Relaxed structures: Y2SbTe

The Sb and Te atoms of Y2SbTe were arranged in different patterns on the sites that they share. All patterns used one cell of 16 atoms with 8 of these sites, and the atoms and the lattice relaxed.

Y2SbTe (R-3m), relaxed in PBEsol (VASP):
{"group": "R-3m", "cell": {"a": 4.319, "c": 21.148}, "sites": [["Sb", "3a", 0, 0, 0], ["Te", "3b", 0, 0, 0.5], ["Y", "6c", 0, 0, 0.2533]]}

Y2SbTe (P4/mmm), relaxed in PBEsol (VASP):
{"group": "P4/mmm", "cell": {"a": 4.315, "c": 6.092}, "sites": [["Sb", "1b", 0, 0, 0.5], ["Te", "1c", 0.5, 0.5, 0], ["Y", "1a", 0, 0, 0], ["Y", "1d", 0.5, 0.5, 0.5]]}

Y2SbTe (Imma), relaxed in PBEsol (VASP):
{"group": "Imma", "cell": {"a": 8.63, "b": 12.209, "c": 8.628}, "sites": [["Sb", "4b", 0, 0, 0.5], ["Sb", "4c", 0.25, 0.25, 0.25], ["Te", "4a", 0, 0, 0], ["Te", "4d", 0.25, 0.25, 0.75], ["Y", "4e", 0, 0.25, 0.0071], ["Y", "4e", 0, 0.25, 0.4942], ["Y", "8g", 0.25, 0.0033, 0.25]]}
